Crystal record: Mg3S2Te (P31m)

This crystal was built from Cd3S2Se (P31m; itself made from CdS by substitution) by replacing Cd by Mg, then replacing Se by Te.

We optimised the atoms and lattice with plane-wave PBEsol in VASP, keeping the symmetry. We then ran the hybrid HSE06@PBE (GPAW) and MS2 (GPAW) on the result. For comparison we relaxed it with the machine-learned potential PET-MAD-S 1.6.

Computing times, on virtual CPUs of a shared server
Method | k-points | One run
PBEsol (VASP) | 5×5×4 | not given
MS2 (GPAW) | 5×5×4 | 4.4 min on 6 CPUs
HSE06@PBE (GPAW) | 3×3×2 | 1.7 min on 4 CPUs
PET-MAD-S 1.6 | n/a | under 1 s on 1 CPU
One run is the wall time to compute the 12-atom cell from scratch, at fixed geometry with those k-points, plus any analysis of its bands, orbitals and charges, which differs between methods.

Spin-orbit coupling is left out of the properties listed below, though the crystal holds Te. The formation energy's elemental references include the S8 molecule.

The crystal is trigonal (P31m). Its primitive cell in extended XYZ format, in Å:
12
Lattice="7.2742 0 0 -3.6371 6.2997 0 0 0 6.7259" pbc="T T T"
S 1.177 2.038 5.943
S 4.921 0 5.943
S -2.46 4.262 5.943
S 0 0 2.536
Te 0 4.2 2.512
Te 3.637 2.1 2.512
Mg 1.105 1.914 3.505
Mg 0 4.2 6.435
Mg 5.064 0 3.505
Mg 3.637 2.1 6.435
Mg -2.532 4.385 3.505
Mg 0 0 0.067

Band gap (eV): PBEsol gives 2.19, HSE06@PBE gives 3.11, MS2 gives 2.91
Formation energy (eV/atom): PBEsol gives −1.187, PET-MAD-S 1.6 gives −1.439
Volume per atom (Å³): PBEsol gives 25.68, PET-MAD-S 1.6 gives 25.93
Bulk modulus (GPa): PBEsol gives 48, PET-MAD-S 1.6 gives 49
Harmonic-mean electron mass (m_e): PBEsol gives 0.240
Shear modulus (GPa): PBEsol gives 15, PET-MAD-S 1.6 gives 18

In PBEsol the valence edge is mainly Te p; the conduction edge is mainly S s and Mg s.

At 0 K, PBEsol finds no imaginary vibration at the zone centre.